Relaxed structures: Cu2CoSiO5

One point defect at a time was put into Cu2CoSiO5: Co vacancy; Si-on-Co antisite. The perfect cell has 36 atoms. Its lattice was held, and the atoms relaxed.

Cu2CoSiO5 (C2/m), spin-polarized, relaxed in r2SCAN+rVV10:
{"group": "C2/m", "cell": {"a": 9.406, "b": 6.203, "c": 7.9, "beta": 118.58}, "sites": [["Co", "4h", 0, 0.2661, 0.5], ["Cu", "4e", 0.25, 0.25, 0], ["Cu", "4i", 0.1123, 0, 0.1994], ["O", "4i", 0.0633, 0.5, 0.3671], ["O", "4i", 0.1076, 0, 0.4372], ["O", "4i", 0.1262, 0, 0.9668], ["O", "8j", 0.2461, 0.2198, 0.7469], ["Si", "4i", 0.2275, 0.5, 0.3495]]}

A neutral Si-on-Co antisite in Cu2CoSiO5 (C2/m), 36-atom cell, spin-polarized, relaxed in r2SCAN:
36
Lattice="0 -6.2165 0 0.8869 3.1082 6.9877 -9.4508 0 -0.1394" pbc="T T T"
Cu -7.087 -1.513 -0.092
Cu -2.444 -4.722 -0.034
O -6.08 -3.077 0.02
O -1.333 -0.013 0.285
Cu -4.512 -3.021 1.187
Cu -9.205 0.19 1.292
O -3.585 -4.931 1.645
O -3.309 -1.435 1.757
O -7.976 -4.479 1.913
O -7.749 -1.728 1.987
Si -3.984 -0.091 2.384
Si -8.561 -3.082 2.502
O -5.627 -0.287 2.63
O -0.713 -3.074 2.684
O -5.544 -2.936 2.808
O -0.657 0.037 3.09
Si -6.645 -1.524 3.389
Co -6.645 1.433 3.389
Co -1.919 -4.568 3.459
Co -1.919 -1.614 3.459
O -3.181 0.037 3.828
O -7.746 -2.936 3.971
O -7.662 -0.287 4.148
O -3.125 -3.074 4.234
Si -4.729 -3.082 4.277
Si 0.146 -0.091 4.534
O -5.54 -1.728 4.792
O -5.313 1.738 4.865
O -0.53 -1.435 5.161
O -0.253 1.285 5.273
Cu -4.084 0.19 5.486
Cu 0.674 -3.021 5.731
O -2.505 -0.013 6.633
O -7.209 -3.077 6.759
Cu -6.203 -1.513 6.87
Cu -1.395 1.494 6.952

A neutral Si-on-Co antisite in Cu2CoSiO5 (C2/m), 36-atom cell, spin-polarized, relaxed in PBEsol:
36
Lattice="0 -5.9227 0 0.9476 2.9614 7.1099 -9.5421 0 -0.2124" pbc="T T T"
Cu -2.42 -4.531 -0.05
Cu -7.151 -1.387 -0.125
O -6.072 -2.884 0.037
O -1.305 -0.07 0.245
Cu -4.547 -2.968 1.231
Cu -9.325 0.211 1.191
O -3.414 -4.613 1.813
O -7.955 -4.326 1.83
O -7.725 -1.591 1.937
O -3.25 -1.427 1.851
Si -8.583 -2.937 2.418
Si -3.921 -0.08 2.502
O -0.649 -2.928 2.587
O -5.597 -0.218 2.66
O -5.553 -2.814 2.864
O -0.681 0.004 3.038
Si -6.683 -1.416 3.396
Co -6.683 1.391 3.396
Co -1.912 -4.251 3.502
Co -1.912 -1.68 3.502
O -7.812 -2.814 3.927
O -3.142 0.004 3.966
O -7.769 -0.218 4.132
Si -4.782 -2.937 4.373
O -3.174 -2.928 4.416
Si 0.097 -0.08 4.501
O -5.64 -1.591 4.854
O -5.41 1.596 4.962
O -0.574 -1.427 5.152
O -0.41 1.309 5.191
Cu -4.041 0.211 5.601
Cu 0.724 -2.968 5.773
O -7.293 -2.884 6.754
O -2.519 -0.07 6.758
Cu -6.215 -1.387 6.916
Cu -1.403 1.392 7.054

A neutral Si-on-Co antisite in Cu2CoSiO5 (C2/m), 36-atom cell, spin-polarized, relaxed in r2SCAN+rVV10:
36
Lattice="0 -6.2033 0 0.8517 3.1016 6.9464 -9.4051 0 -0.0968" pbc="T T T"
Cu -7.047 -1.522 -0.069
Cu -2.43 -4.71 -0.018
O -6.053 -3.086 0.056
O -1.332 -0.014 0.285
Cu -4.488 -3.01 1.21
Cu -9.158 0.164 1.323
O -3.57 -4.911 1.662
O -3.301 -1.429 1.762
O -7.95 -4.468 1.923
O -7.734 -1.714 1.997
Si -3.978 -0.086 2.39
Si -8.541 -3.072 2.508
O -0.738 -3.068 2.646
O -5.619 -0.28 2.634
O -5.528 -2.924 2.823
O -0.671 0.035 3.065
Co -1.925 -4.558 3.449
Co -1.925 -1.612 3.449
Si -6.628 -1.516 3.401
Co -6.628 1.436 3.401
O -3.179 0.035 3.833
O -7.728 -2.924 3.978
O -7.637 -0.28 4.167
Si -4.714 -3.072 4.294
O -3.112 -3.068 4.252
Si 0.127 -0.086 4.508
O -5.522 -1.714 4.804
O -5.306 1.736 4.878
O -0.55 -1.429 5.136
O -0.281 1.292 5.236
Cu -4.098 0.164 5.478
Cu 0.637 -3.01 5.688
O -2.518 -0.014 6.613
O -7.203 -3.086 6.745
Cu -6.209 -1.522 6.871
Cu -1.421 1.493 6.916
